Relaxed structures: Sn2S3Se

In Sn2S3Se, one Se atom in 4 was replaced by Cl, As or Br. All runs used one cell of 24 atoms, in which the atoms and the lattice relaxed.

Cl substituting for Se in Sn2S3Se (Imm2), 1 in 4, relaxed in r2SCAN (VASP):
24
Lattice="-7.394 0 0.0141 0 -7.5345 0 -0.02 0 10.5494" pbc="T T T"
Sn -3.623 -5.748 1.318
Cl -5.581 -3.767 1.33
Se -1.808 -3.767 1.264
Sn -3.623 -1.787 1.318
S -5.502 0 1.313
S -1.813 0 1.298
S -3.735 -5.553 3.897
S -3.735 -1.982 3.897
S -7.374 -5.561 3.99
Sn -1.827 -3.767 3.969
S -7.374 -1.973 3.99
Sn -5.56 -3.767 4.134
S -1.837 -3.767 6.539
Se -1.975 0 6.527
Sn -0.032 -5.637 6.605
S -5.6 -3.767 6.65
Sn -0.032 -1.897 6.605
Se -5.49 0 6.575
S -0.043 -5.728 9.214
S -0.043 -1.807 9.214
Sn -1.885 0 9.219
S -3.746 -5.717 9.309
S -3.746 -1.818 9.309
Sn -5.589 0 9.265

Cl substituting for Se in Sn2S3Se (Imm2), 1 in 4, relaxed in PBEsol (GPAW):
24
Lattice="-7.3244 0 0.0087 0 -7.4598 0 -0.0123 0 10.4367" pbc="T T T"
Se -1.762 -3.73 1.224
Sn -3.588 -5.688 1.304
Cl -5.541 -3.73 1.31
Sn -3.588 -1.772 1.304
S -5.472 0 1.317
S -1.771 0 1.294
S -7.294 -5.531 3.924
S -3.689 -5.523 3.874
Sn -1.8 -3.73 3.922
S -7.294 -1.929 3.924
S -3.689 -1.937 3.874
Sn -5.499 -3.73 4.088
Se -1.983 0 6.43
Sn -0.027 -5.584 6.533
S -1.836 -3.73 6.484
Sn -0.027 -1.876 6.533
Se -5.405 0 6.48
S -5.524 -3.73 6.599
S -0.047 -5.648 9.131
S -0.047 -1.811 9.131
Sn -1.872 0 9.114
S -3.712 -5.635 9.19
S -3.712 -1.825 9.19
Sn -5.537 0 9.163

As substituting for Se in Sn2S3Se (Imm2), 1 in 4, spin-polarized, relaxed in r2SCAN (VASP):
24
Lattice="-7.3089 0 0.0273 0 -7.589 0 -0.0396 0 10.6416" pbc="T T T"
Sn -3.694 -5.742 1.336
Se -1.688 -3.795 1.321
Sn -3.694 -1.847 1.336
S -5.479 0 1.286
S -1.907 0 1.308
As -5.567 -3.795 1.355
S -3.645 -5.614 3.97
Sn -5.513 -3.795 4.048
Sn -1.84 -3.795 4.032
S -3.645 -1.975 3.97
S -0.039 -5.625 4.091
S -0.039 -1.964 4.091
S -5.547 -3.795 6.63
S -1.81 -3.795 6.633
Se -5.443 0 6.64
Se -1.929 0 6.645
Sn -0.033 -5.666 6.652
Sn -0.033 -1.923 6.652
S -7.322 -5.779 9.292
S -7.322 -1.81 9.292
Sn -5.485 0 9.33
Sn -1.862 0 9.332
S -3.667 -5.779 9.379
S -3.667 -1.81 9.379

As substituting for Se in Sn2S3Se (Imm2), 1 in 4, spin-polarized, relaxed in PBEsol (GPAW):
24
Lattice="-7.1353 0 0.0039 0 -7.5436 0 -0.0047 0 10.5907" pbc="T T T"
Sn -3.623 -5.694 1.342
As -5.536 -3.772 1.274
Se -1.559 -3.772 1.293
Sn -3.623 -1.85 1.342
S -5.407 0 1.282
S -1.846 0 1.303
Sn -5.353 -3.772 3.94
S -3.533 -5.611 3.966
Sn -1.772 -3.772 3.997
S -3.533 -1.932 3.966
S -0.015 -5.625 4.077
S -0.015 -1.918 4.077
Sn -7.134 -5.597 6.625
S -5.34 -3.772 6.569
S -1.793 -3.772 6.61
Sn -7.134 -1.946 6.625
Se -5.229 0 6.584
Se -1.899 0 6.596
S -7.123 -5.72 9.224
S -7.123 -1.824 9.224
S -3.553 -5.715 9.322
S -3.553 -1.829 9.322
Sn -5.324 0 9.289
Sn -1.795 0 9.292

Br substituting for Se in Sn2S3Se (Imm2), 1 in 4, relaxed in r2SCAN (VASP):
24
Lattice="-7.4093 0 0.0258 0 -7.5575 0 -0.0366 0 10.5795" pbc="T T T"
Br -5.712 -3.779 1.25
Sn -3.623 -5.772 1.328
Se -1.819 -3.779 1.286
Sn -3.623 -1.786 1.328
S -5.502 0 1.316
S -1.811 0 1.303
S -3.743 -5.565 3.921
S -3.743 -1.992 3.921
S -7.4 -5.575 4.034
Sn -1.841 -3.779 3.996
S -7.4 -1.983 4.034
Sn -5.575 -3.779 4.174
Sn -0.042 -5.656 6.627
S -1.843 -3.779 6.567
Sn -0.042 -1.901 6.627
Se -5.515 0 6.605
Se -1.981 0 6.551
S -5.625 -3.779 6.688
S -0.05 -5.755 9.233
S -0.05 -1.802 9.233
Sn -1.897 0 9.243
S -3.75 -5.746 9.337
S -3.75 -1.812 9.337
Sn -5.6 0 9.295

Br substituting for Se in Sn2S3Se (Imm2), 1 in 4, relaxed in PBEsol (GPAW):
24
Lattice="-7.3399 0 0.0206 0 -7.4814 0 -0.0292 0 10.4675" pbc="T T T"
Br -5.679 -3.741 1.224
Se -1.772 -3.741 1.247
Sn -3.589 -5.71 1.313
Sn -3.589 -1.771 1.313
S -5.471 0 1.32
S -1.77 0 1.299
S -3.699 -5.533 3.896
Sn -1.814 -3.741 3.95
S -3.699 -1.948 3.896
S -7.322 -5.543 3.969
S -7.322 -1.938 3.969
Sn -5.516 -3.741 4.125
S -1.842 -3.741 6.512
Se -5.43 0 6.514
Se -1.988 0 6.456
Sn -0.037 -5.601 6.557
S -5.548 -3.741 6.635
Sn -0.037 -1.88 6.557
Sn -1.883 0 9.141
S -3.717 -5.662 9.221
S -0.052 -5.674 9.153
S -3.717 -1.819 9.221
S -0.052 -1.807 9.153
Sn -5.548 0 9.196
